Relaxed structures: KFeCl4

One point defect at a time was put into KFeCl4: Cl vacancy (site 2 of 4); O interstitial. The perfect cell has 24 atoms. Its lattice was held, and the atoms relaxed.

A neutral Cl vacancy (site 2 of 4) in KFeCl4 (P21/c), 24-atom cell, spin-polarized, relaxed in r2SCAN (VASP):
23
Lattice="-7.3004 0 -0.2757 0.3755 0 -9.6931 0 -9.903 0" pbc="T T T"
K -2.944 -3.605 -9.766
Cl -5.345 -5.682 -9.32
Cl -1.606 -6.462 -9.132
Fe 0.247 -1.115 -9.095
Cl -6.508 -9.264 -8.155
Cl -0.316 -2.829 -7.842
Cl -2.881 -9.186 -6.912
Cl -3.975 -2.752 -6.902
Fe -3.433 -1.004 -5.677
Cl -1.349 -5.525 -5.462
K -6.502 -3.369 -5.113
K -0.376 -8.519 -4.939
Cl -1.72 -1.462 -4.368
Cl -5.201 -0.544 -4.449
Fe -2.369 -5.519 -3.489
Cl -4.177 -4.291 -3.135
Cl -2.811 -7.66 -3.037
Cl -6.665 -7.876 -2.237
Cl -0.768 -4.524 -2.095
Cl -5.667 -1.587 -0.91
Cl -1.863 -0.759 -0.708
Fe -0.134 -6.269 -0.639
K -4.225 -8.532 -0.319

A neutral Cl vacancy (site 2 of 4) in KFeCl4 (P21/c), 24-atom cell, spin-polarized, relaxed in PBEsol (VASP):
23
Lattice="-7.2035 0 -0.2774 0.3676 0 -9.6754 0 -9.9295 0" pbc="T T T"
K -2.912 -3.598 -9.736
Cl -5.295 -5.724 -9.371
Cl -1.603 -6.481 -9.137
Fe 0.24 -1.142 -9.084
Cl -6.459 -9.313 -8.154
Cl -0.289 -2.868 -7.853
Cl -2.878 -9.164 -6.879
Cl -3.914 -2.72 -6.896
Fe -3.4 -0.976 -5.672
Cl -1.295 -5.55 -5.393
K -6.407 -3.32 -5.13
K -0.392 -8.563 -4.948
Cl -1.695 -1.434 -4.365
Cl -5.153 -0.531 -4.43
Fe -2.284 -5.549 -3.427
Cl -4.06 -4.299 -3.141
Cl -2.787 -7.645 -2.992
Cl -6.613 -7.936 -2.231
Cl -0.702 -4.532 -2.073
Cl -5.577 -1.578 -0.923
Fe -0.161 -6.317 -0.683
Cl -1.854 -0.793 -0.711
K -4.193 -8.595 -0.284

A neutral O interstitial in KFeCl4 (P21/c), 24-atom cell, spin-polarized, relaxed in r2SCAN (VASP):
25
Lattice="-7.3004 0 -0.2757 0.3755 0 -9.6931 0 -9.903 0" pbc="T T T"
K -3.877 -8.525 -9.711
Cl -1.46 -6.461 -9.252
Cl -5.253 -5.607 -9.26
Fe 0.311 -1.086 -9.023
Cl -6.504 -9.279 -8.008
Cl -0.258 -2.852 -7.836
Cl -4.004 -2.605 -7.014
Cl -2.848 -9.098 -6.765
Cl -1.58 -5.009 -6.044
Cl -5.22 -6.477 -5.608
Fe -3.442 -0.984 -5.639
O -1.911 -6.216 -4.951
K -6.416 -3.504 -5.035
K -0.365 -8.483 -4.791
Cl -1.725 -1.51 -4.371
Cl -5.236 -0.634 -4.41
Fe -3.589 -6.29 -4.125
Cl -4.022 -4.4 -3.063
Cl -3.11 -8.038 -2.897
Cl -6.675 -7.777 -2.118
Cl -0.462 -4.293 -1.945
Cl -5.577 -1.478 -0.826
Fe 0.008 -6.022 -0.675
Cl -1.793 -0.669 -0.623
K -3.164 -3.562 -0.145

A neutral O interstitial in KFeCl4 (P21/c), 24-atom cell, spin-polarized, relaxed in PBEsol (VASP):
25
Lattice="-7.2035 0 -0.2774 0.3676 0 -9.6754 0 -9.9295 0" pbc="T T T"
K -2.77 -3.606 -9.788
K -3.84 -8.571 -9.742
Cl -1.466 -6.493 -9.233
Cl -5.18 -5.677 -9.186
Fe 0.282 -1.106 -8.991
Cl -6.467 -9.306 -8.022
Cl -0.262 -2.851 -7.785
Cl -3.961 -2.635 -6.949
Cl -2.872 -9.152 -6.763
Cl -1.482 -4.97 -6.111
Cl -5.189 -6.458 -5.597
Fe -3.415 -0.995 -5.617
O -1.893 -6.215 -5.091
K -6.312 -3.51 -4.939
K -0.377 -8.493 -4.809
Cl -1.696 -1.489 -4.366
Cl -5.18 -0.634 -4.373
Fe -3.518 -6.289 -4.179
Cl -3.87 -4.418 -3.086
Cl -3.064 -8.032 -2.96
Cl -6.595 -7.752 -2.125
Cl -0.403 -4.274 -1.84
Cl -5.504 -1.498 -0.794
Fe 0.015 -6.042 -0.632
Cl -1.787 -0.719 -0.63
